Relaxed structures: TaPt2Se5Te

In TaPt2Se5Te, a fraction x of the Se atoms was replaced by S. Every composition used one cell of 9 atoms with 5 of these sites, and the atoms and the lattice relaxed.

TaPt2Se5Te (Cm), relaxed in BEEF-vdW (VASP):
{"group": "Cm", "cell": {"a": 14.136, "b": 3.699, "c": 8.759, "beta": 106.64}, "sites": [["Pt", "2a", 0.1577, 0.5, 0.3404], ["Pt", "2a", 0.4848, 0.5, 0.9741], ["Se", "2a", 0.0296, 0, 0.3024], ["Se", "2a", 0.114, 0.5, 0.0287], ["Se", "2a", 0.286, 0, 0.3764], ["Se", "2a", 0.361, 0, 0.9801], ["Se", "2a", 0.4835, 0.5, 0.639], ["Ta", "2a", 0.3724, 0, 0.7004], ["Te", "2a", 0.211, 0.5, 0.6586]]}

TaPt2Se5Te (Cm), relaxed in r2SCAN+D3(BJ)-ATM (our DFT code):
{"group": "Cm", "cell": {"a": 13.654, "b": 3.646, "c": 8.562, "beta": 105.44}, "sites": [["Pt", "2a", 0.1564, 0.5, 0.3406], ["Pt", "2a", 0.4852, 0.5, 0.9753], ["Se", "2a", 0.026, 0, 0.3053], ["Se", "2a", 0.1159, 0.5, 0.0292], ["Se", "2a", 0.2866, 0, 0.3734], ["Se", "2a", 0.3598, 0, 0.9822], ["Se", "2a", 0.4877, 0.5, 0.6354], ["Ta", "2a", 0.3733, 0, 0.6989], ["Te", "2a", 0.2092, 0.5, 0.6597]]}

TaPt2Se5Te (Cm), relaxed in HSE06+D3(BJ) (our DFT code):
{"group": "Cm", "cell": {"a": 12.868, "b": 3.594, "c": 8.312, "beta": 102.54}, "sites": [["Pt", "2a", 0.1574, 0.5, 0.3408], ["Pt", "2a", 0.4826, 0.5, 0.9741], ["Se", "2a", 0.0203, 0, 0.3087], ["Se", "2a", 0.1184, 0.5, 0.0235], ["Se", "2a", 0.2932, 0, 0.3754], ["Se", "2a", 0.3513, 0, 0.9884], ["Se", "2a", 0.4951, 0.5, 0.6255], ["Ta", "2a", 0.3754, 0, 0.7011], ["Te", "2a", 0.2062, 0.5, 0.6625]]}

TaPt2Se4STe (Cm), relaxed in rVV10 (our DFT code):
{"group": "Cm", "cell": {"a": 13.683, "b": 3.692, "c": 8.507, "beta": 104.25}, "sites": [["Pt", "2a", 0.1613, 0.5, 0.3422], ["Pt", "2a", 0.4892, 0.5, 0.9664], ["S", "2a", 0.2838, 0, 0.3848], ["Se", "2a", 0.0291, 0, 0.2966], ["Se", "2a", 0.1254, 0.5, 0.0216], ["Se", "2a", 0.3595, 0, 0.9897], ["Se", "2a", 0.4843, 0.5, 0.6345], ["Ta", "2a", 0.3655, 0, 0.6962], ["Te", "2a", 0.2019, 0.5, 0.668]]}

TaPt2Se4STe (Cm), relaxed in HSE06+D3(BJ) (our DFT code):
{"group": "Cm", "cell": {"a": 12.965, "b": 3.557, "c": 8.247, "beta": 103.19}, "sites": [["Pt", "2a", 0.1585, 0.5, 0.3445], ["Pt", "2a", 0.4882, 0.5, 0.9683], ["S", "2a", 0.2843, 0, 0.3824], ["Se", "2a", 0.0222, 0, 0.3066], ["Se", "2a", 0.1243, 0.5, 0.0251], ["Se", "2a", 0.3576, 0, 0.9886], ["Se", "2a", 0.4921, 0.5, 0.6223], ["Ta", "2a", 0.3702, 0, 0.6933], ["Te", "2a", 0.2026, 0.5, 0.669]]}

TaPt2Se2S3Te (Cm), relaxed in rVV10 (our DFT code):
{"group": "Cm", "cell": {"a": 13.289, "b": 3.633, "c": 8.564, "beta": 103.99}, "sites": [["Pt", "2a", 0.1585, 0.5, 0.3467], ["Pt", "2a", 0.4878, 0.5, 0.9735], ["S", "2a", 0.2858, 0, 0.3849], ["S", "2a", 0.3642, 0, 0.97], ["S", "2a", 0.48, 0.5, 0.6264], ["Se", "2a", 0.0209, 0, 0.3048], ["Se", "2a", 0.1257, 0.5, 0.0295], ["Ta", "2a", 0.3743, 0, 0.6944], ["Te", "2a", 0.2028, 0.5, 0.6699]]}

TaPt2Se2S3Te (Cm), relaxed in BEEF-vdW (VASP):
{"group": "Cm", "cell": {"a": 13.827, "b": 3.611, "c": 8.741, "beta": 107.11}, "sites": [["Pt", "2a", 0.159, 0.5, 0.3462], ["Pt", "2a", 0.487, 0.5, 0.9766], ["S", "2a", 0.2818, 0, 0.3881], ["S", "2a", 0.368, 0, 0.9631], ["S", "2a", 0.475, 0.5, 0.6317], ["Se", "2a", 0.0265, 0, 0.3024], ["Se", "2a", 0.1205, 0.5, 0.0333], ["Ta", "2a", 0.3747, 0, 0.6942], ["Te", "2a", 0.2074, 0.5, 0.6645]]}

TaPt2Se2S3Te (Cm), relaxed in r2SCAN+D3(BJ)-ATM (our DFT code):
{"group": "Cm", "cell": {"a": 13.308, "b": 3.568, "c": 8.498, "beta": 105.42}, "sites": [["Pt", "2a", 0.1573, 0.5, 0.3463], ["Pt", "2a", 0.4877, 0.5, 0.9768], ["S", "2a", 0.2825, 0, 0.3839], ["S", "2a", 0.3667, 0, 0.9678], ["S", "2a", 0.4799, 0.5, 0.6269], ["Se", "2a", 0.0222, 0, 0.305], ["Se", "2a", 0.1228, 0.5, 0.033], ["Ta", "2a", 0.3754, 0, 0.6933], ["Te", "2a", 0.2055, 0.5, 0.6671]]}

TaPt2Se2S3Te (Cm), relaxed in HSE06+D3(BJ) (our DFT code):
{"group": "Cm", "cell": {"a": 12.56, "b": 3.52, "c": 8.205, "beta": 102.23}, "sites": [["Pt", "2a", 0.1572, 0.5, 0.3473], ["Pt", "2a", 0.4864, 0.5, 0.9736], ["S", "2a", 0.2871, 0, 0.3832], ["S", "2a", 0.3606, 0, 0.9757], ["S", "2a", 0.4872, 0.5, 0.6148], ["Se", "2a", 0.0157, 0, 0.3108], ["Se", "2a", 0.1261, 0.5, 0.0278], ["Ta", "2a", 0.3772, 0, 0.6946], ["Te", "2a", 0.2024, 0.5, 0.6723]]}

TaPt2SeS4Te (Cm), relaxed in rVV10 (our DFT code) (doubtful: two programs disagree under rVV10):
{"group": "Cm", "cell": {"a": 13.336, "b": 3.599, "c": 8.47, "beta": 104.44}, "sites": [["Pt", "2a", 0.1567, 0.5, 0.3435], ["Pt", "2a", 0.4908, 0.5, 0.9762], ["S", "2a", 0.1174, 0.5, 0.0342], ["S", "2a", 0.2847, 0, 0.3788], ["S", "2a", 0.367, 0, 0.9704], ["S", "2a", 0.4839, 0.5, 0.6266], ["Se", "2a", 0.0188, 0, 0.3081], ["Ta", "2a", 0.3759, 0, 0.6915], ["Te", "2a", 0.2048, 0.5, 0.6705]]}

TaPt2SeS4Te (Cm), relaxed in HSE06+D3(BJ) (our DFT code):
{"group": "Cm", "cell": {"a": 12.685, "b": 3.485, "c": 8.106, "beta": 102.88}, "sites": [["Pt", "2a", 0.1553, 0.5, 0.3438], ["Pt", "2a", 0.4904, 0.5, 0.9757], ["S", "2a", 0.1185, 0.5, 0.0326], ["S", "2a", 0.2851, 0, 0.3763], ["S", "2a", 0.3646, 0, 0.9763], ["S", "2a", 0.4905, 0.5, 0.6173], ["Se", "2a", 0.0141, 0, 0.3137], ["Ta", "2a", 0.3775, 0, 0.691], ["Te", "2a", 0.204, 0.5, 0.6734]]}

TaPt2S5Te (Cm), relaxed in rVV10 (our DFT code) (doubtful: two programs disagree under rVV10):
{"group": "Cm", "cell": {"a": 13.367, "b": 3.568, "c": 8.39, "beta": 104.53}, "sites": [["Pt", "2a", 0.1562, 0.5, 0.3412], ["Pt", "2a", 0.4899, 0.5, 0.9816], ["S", "2a", 0.0294, 0, 0.304], ["S", "2a", 0.1169, 0.5, 0.0302], ["S", "2a", 0.2836, 0, 0.3777], ["S", "2a", 0.366, 0, 0.9766], ["S", "2a", 0.4806, 0.5, 0.6238], ["Ta", "2a", 0.375, 0, 0.6943], ["Te", "2a", 0.2024, 0.5, 0.6707]]}

TaPt2S5Te (Cm), relaxed in BEEF-vdW (VASP):
{"group": "Cm", "cell": {"a": 14.08, "b": 3.51, "c": 8.69, "beta": 108.79}, "sites": [["Pt", "2a", 0.0121, 0, 0.0132], ["Pt", "2a", 0.3432, 0, 0.6594], ["S", "2a", 0.0252, 0, 0.3725], ["S", "2a", 0.1308, 0.5, 0.0336], ["S", "2a", 0.2195, 0.5, 0.6167], ["S", "2a", 0.3888, 0, 0.9632], ["S", "2a", 0.4645, 0.5, 0.6984], ["Ta", "2a", 0.1226, 0.5, 0.3048], ["Te", "2a", 0.2935, 0, 0.3382]]}

TaPt2S5Te (Cm), relaxed in r2SCAN+D3(BJ)-ATM (our DFT code):
{"group": "Cm", "cell": {"a": 13.388, "b": 3.508, "c": 8.362, "beta": 106.17}, "sites": [["Pt", "2a", 0.1556, 0.5, 0.3402], ["Pt", "2a", 0.4894, 0.5, 0.9851], ["S", "2a", 0.0306, 0, 0.3022], ["S", "2a", 0.1148, 0.5, 0.0333], ["S", "2a", 0.2812, 0, 0.3782], ["S", "2a", 0.3677, 0, 0.9741], ["S", "2a", 0.48, 0.5, 0.6259], ["Ta", "2a", 0.3761, 0, 0.6945], ["Te", "2a", 0.2047, 0.5, 0.6664]]}

TaPt2S5Te (Cm), relaxed in HSE06+D3(BJ) (our DFT code):
{"group": "Cm", "cell": {"a": 12.615, "b": 3.46, "c": 7.985, "beta": 102.09}, "sites": [["Pt", "2a", 0.1532, 0.5, 0.3438], ["Pt", "2a", 0.4898, 0.5, 0.9796], ["S", "2a", 0.0214, 0, 0.3148], ["S", "2a", 0.1184, 0.5, 0.0303], ["S", "2a", 0.283, 0, 0.3743], ["S", "2a", 0.3634, 0, 0.9809], ["S", "2a", 0.4897, 0.5, 0.6089], ["Ta", "2a", 0.3779, 0, 0.6908], ["Te", "2a", 0.2031, 0.5, 0.6765]]}
